Orthorhombic ZnGa2O4 from first principles

ZnGa2O4 was built from MgAl2O4 (Cmcm) by replacing Mg by Zn, then replacing Al by Ga.

Method
The geometry is from r2SCAN (VASP, 520 eV cutoff) under symmetry constraints. Single-point runs followed with the hybrid HSE06 (VASP). Values from PBEsol (VASP) follow a separate relaxation.

Computing times, on virtual CPUs of a shared Intel Xeon server
Method | k-points | One run
r2SCAN (VASP) | 12×12×3 | not given
PBEsol (VASP) | 12×12×3 | not given
rSCAN (GPAW) | 12×12×3 | 14 min on 8 CPUs
HSE06 (VASP) | 7×7×2 | not given
HSE06+BSE (VASP) | 9×9×3 | not given
One run is the wall time to compute the 14-atom cell from scratch, at fixed geometry with those k-points, plus any analysis of its bands, orbitals and charges, which differs between methods. The time of a method with +BSE in its name includes its semilocal bands and screening, but not the run whose gap it borrows.

A machine-learned potential finds that this structure, once disturbed, distorts and gains at least 101 meV per atom. Optical values are for the mean permittivity over polarisations, from direct transitions, broadened by 0.1 eV or more, and lack excitons, local fields and phonons. They have a k-mesh of their own (16×16×4), which can leave them a few per cent off. For HSE06 they come from the transitions of r2SCAN, all moved by the difference between the direct gaps, which can jump by a few tenths of an eV where that gap changes its k-point or its bands. The onset of absorption is not the band gap. In tests on known crystals, it was typically 23% too low in PBEsol and 8% too low in r2SCAN, but 9% too high with the hybrid HSE06. In tests on transparent crystals, the index at 589 nm was typically 11% too high in PBEsol and 6% too high in r2SCAN, and 3 or 4% off with the hybrid HSE06.

Structure
data_ZnGa2O4
_symmetry_space_group_name_H-M 'Cmcm'
_symmetry_Int_Tables_number 63
_cell_length_a 2.882
_cell_length_b 9.543
_cell_length_c 9.695
_cell_angle_alpha 90
_cell_angle_beta 90
_cell_angle_gamma 90
loop_
_atom_site_label
_atom_site_fract_x
_atom_site_fract_y
_atom_site_fract_z
O1 0 0 0
O2 0 0.5402 0.25
O3 0 0.2714 0.1119
Zn1 0 0.1112 0.75
Ga1 0 0.6334 0.0735

Properties
Property | Method and value
Band gap (eV) | r2SCAN gives 2.49, HSE06 gives 3.63, PBEsol gives 1.76
Formation energy (eV/atom) | r2SCAN gives −1.878, PBEsol gives −1.727
Volume per atom (Å³) | r2SCAN gives 9.52, PBEsol gives 9.53
Onset of strong absorption (10 per μm), in eV | r2SCAN gives 4.30, HSE06 gives 5.26, PBEsol gives 3.64
Reflectance at 589 nm (%) | r2SCAN gives 12.3, HSE06 gives 10.7, PBEsol gives 15.7

In r2SCAN the gap is indirect; the valence edge is mainly O p; the conduction edge is mainly Ga s, O s and Zn s. Excitons were added by the Bethe-Salpeter equation (HSE06+BSE, in VASP), on r2SCAN bands moved rigidly to the gap of HSE06. The equation's k-mesh and limited bands can put its refractive index 5% off, or 10% near the absorption edge. HSE06's gap is often 1 to 3 eV too narrow in a wide-gap crystal, and about 1 eV in a thin film, which puts the excitons too low by as much, and an index up to 15% too high. In HSE06+BSE, the mean refractive index at 589 nm is 2.07.

Experiment
A sample of this composition has been made, with a cell that fits Fd-3m (Errandonea et al., 2009).

Stability
At 0 K, the machine-learned potential SevenNet-0 finds it unstable against strain.